Relaxed structures: Au2Zn2In

One point defect at a time was put into Au2Zn2In: In-on-Zn antisite; In vacancy; Au-on-In antisite. The perfect cell has 30 atoms. Its lattice was held, and the atoms relaxed.

Au2Zn2In (P4/mbm), relaxed in PBEsol:
{"group": "P4/mbm", "cell": {"a": 7.799, "c": 2.884}, "sites": [["Au", "4g", 0.1679, 0.6679, 0], ["In", "2a", 0, 0, 0], ["Zn", "4h", 0.1277, 0.3723, 0.5]]}

A neutral In-on-Zn antisite in Au2Zn2In (P4/mbm), 30-atom cell, relaxed in r2SCAN:
{"group": "Amm2", "cell": {"a": 8.651, "b": 11.155, "c": 11.155}, "sites": [["Au", "2b", 0.5, 0, 0.3246], ["Au", "2b", 0.5, 0, 0.6714], ["Au", "4c", 0.1675, 0, 0.3304], ["Au", "4c", 0.1731, 0, 0.6604], ["Au", "4e", 0.5, 0.1695, 0.9976], ["Au", "8f", 0.1693, 0.1757, 0.008], ["In", "2a", 0, 0, 0.8715], ["In", "4e", 0.5, 0.2497, 0.2455], ["In", "8f", 0.1674, 0.2491, 0.255], ["Zn", "2a", 0, 0, 0.1309], ["Zn", "4c", 0.3325, 0, 0.1241], ["Zn", "4c", 0.3373, 0, 0.8748], ["Zn", "4d", 0, 0.1246, 0.4993], ["Zn", "8f", 0.3385, 0.1249, 0.4963]]}

A neutral In-on-Zn antisite in Au2Zn2In (P4/mbm), 30-atom cell, relaxed in PBEsol:
{"group": "Amm2", "cell": {"a": 8.652, "b": 11.029, "c": 11.029}, "sites": [["Au", "2b", 0.5, 0, 0.3278], ["Au", "2b", 0.5, 0, 0.6682], ["Au", "4c", 0.1675, 0, 0.3342], ["Au", "4c", 0.1736, 0, 0.6575], ["Au", "4e", 0.5, 0.1654, 0.9962], ["Au", "8f", 0.1696, 0.1723, 0.0085], ["In", "2a", 0, 0, 0.8687], ["In", "4e", 0.5, 0.2494, 0.2443], ["In", "8f", 0.1675, 0.2494, 0.2553], ["Zn", "2a", 0, 0, 0.1335], ["Zn", "4c", 0.3326, 0, 0.1275], ["Zn", "4c", 0.3353, 0, 0.8714], ["Zn", "4d", 0, 0.1278, 0.4997], ["Zn", "8f", 0.3391, 0.1283, 0.4963]]}

A neutral In vacancy in Au2Zn2In (P4/mbm), 30-atom cell, relaxed in r2SCAN:
{"group": "P4/m", "cell": {"a": 7.888, "c": 8.651}, "sites": [["Au", "4j", 0.1649, 0.6866, 0], ["Au", "8l", 0.1666, 0.6802, 0.3339], ["In", "1c", 0.5, 0.5, 0], ["In", "2g", 0, 0, 0.2325], ["In", "2h", 0.5, 0.5, 0.3335], ["Zn", "4k", 0.1228, 0.3743, 0.5], ["Zn", "8l", 0.1266, 0.3825, 0.1646]]}

A neutral In vacancy in Au2Zn2In (P4/mbm), 30-atom cell, relaxed in PBEsol:
{"group": "P4/m", "cell": {"a": 7.799, "c": 8.652}, "sites": [["Au", "4j", 0.1603, 0.69, 0], ["Au", "8l", 0.1644, 0.68, 0.3339], ["In", "1c", 0.5, 0.5, 0], ["In", "2g", 0, 0, 0.2116], ["In", "2h", 0.5, 0.5, 0.3335], ["Zn", "4k", 0.1247, 0.3738, 0.5], ["Zn", "8l", 0.1303, 0.385, 0.1654]]}

A neutral Au-on-In antisite in Au2Zn2In (P4/mbm), 30-atom cell, relaxed in r2SCAN:
{"group": "P4/m", "cell": {"a": 7.888, "c": 8.651}, "sites": [["Au", "1a", 0, 0, 0], ["Au", "4j", 0.1615, 0.6745, 0], ["Au", "8l", 0.1696, 0.6727, 0.333], ["In", "1c", 0.5, 0.5, 0], ["In", "2g", 0, 0, 0.3202], ["In", "2h", 0.5, 0.5, 0.3327], ["Zn", "4k", 0.1241, 0.3751, 0.5], ["Zn", "8l", 0.1289, 0.3763, 0.1655]]}

A neutral Au-on-In antisite in Au2Zn2In (P4/mbm), 30-atom cell, relaxed in PBEsol:
{"group": "P4/m", "cell": {"a": 7.799, "c": 8.652}, "sites": [["Au", "1a", 0, 0, 0], ["Au", "4j", 0.156, 0.67, 0], ["Au", "8l", 0.1642, 0.6662, 0.3331], ["In", "1c", 0.5, 0.5, 0], ["In", "2g", 0, 0, 0.3206], ["In", "2h", 0.5, 0.5, 0.3331], ["Zn", "4k", 0.1295, 0.369, 0.5], ["Zn", "8l", 0.134, 0.3705, 0.1655]]}
